Computed properties of Ag2Te2Se (C2/m)

The starting structure is a calculated one from the Alexandria database (agm005941513).

The geometry is from PBEsol (our DFT code, 420 eV cutoff) under symmetry constraints. Single-point runs followed with the hybrid HSE06 (our DFT code) and the hybrid HISS (our DFT code). Values from the machine-learned potential MACE-MPA-0 follow a separate relaxation.

Computing times, on virtual CPUs of a shared AMD EPYC server
Method | k-points | One run
PBEsol (our DFT code) | 10×10×4 | 65 s on 1 CPU
TASK (VASP) | 10×10×4 | not given
r2SCAN (GPAW) | 10×10×4 | not given
HSE06 (our DFT code) | 10×10×4 | 67 s on 8 CPUs
HISS (our DFT code) | 10×10×4 | 71 s on 8 CPUs
MACE-MPA-0 | n/a | under 1 s on 1 CPU
One run is the wall time to compute the 5-atom cell from scratch, at fixed geometry with those k-points, plus any analysis of its bands, orbitals and charges, which differs between methods.

The relaxed crystal lies within 0.1 Å of the higher symmetry R-3m. In a test of crystals so near a higher symmetry, about one in twenty had stopped over 1 meV per atom short of its minimum. HSE06 tends to make a metal's bands too wide and its moments too large, so a GGA is often nearer to measurement. HISS tends to make a metal's bands too wide and its moments too large, so a GGA is often nearer to measurement. HISS is a doubly range-separated hybrid on PBE, with exact exchange only at middle range. The density of states is a broadened average over interpolated bands, and can be 20% or more from the value at the Fermi level itself.

Monoclinic, C2/m (No. 12), with a = 7.182 Å, b = 4.087 Å, c = 8.926 Å, β = 105.8°
Se 2a (0, 0, 0)
Ag 4i (0.725, 0, 0.167)
Te 4i (0.452, 0, 0.342)

Property | Method and value
Formation energy (eV/atom) | PBEsol gives 0.030, MACE-MPA-0 gives −0.014
Volume per atom (Å³) | PBEsol gives 25.21, MACE-MPA-0 gives 27.18
Bulk modulus (GPa) | PBEsol gives 63, MACE-MPA-0 gives 49
Density of states at E_F (states/eV per atom) | PBEsol gives 0.53, HSE06 gives 0.45, HISS gives 0.44
Shear modulus (GPa) | PBEsol gives 6, MACE-MPA-0 gives 7
Debye temperature from elasticity (K) | PBEsol gives 109, MACE-MPA-0 gives 112
Highest phonon at Γ (cm⁻¹) | PBEsol gives 167, MACE-MPA-0 gives 160

It has no band gap in PBEsol, and the states at the Fermi level are mainly Te p and Se p. It has none in HSE06 or HISS either.

At 0 K, PBEsol finds no imaginary vibration at the zone centre, though MACE-MPA-0 finds it unstable, with imaginary vibration at the zone centre (down to 34i cm⁻¹). In PBEsol it is unstable against its elements.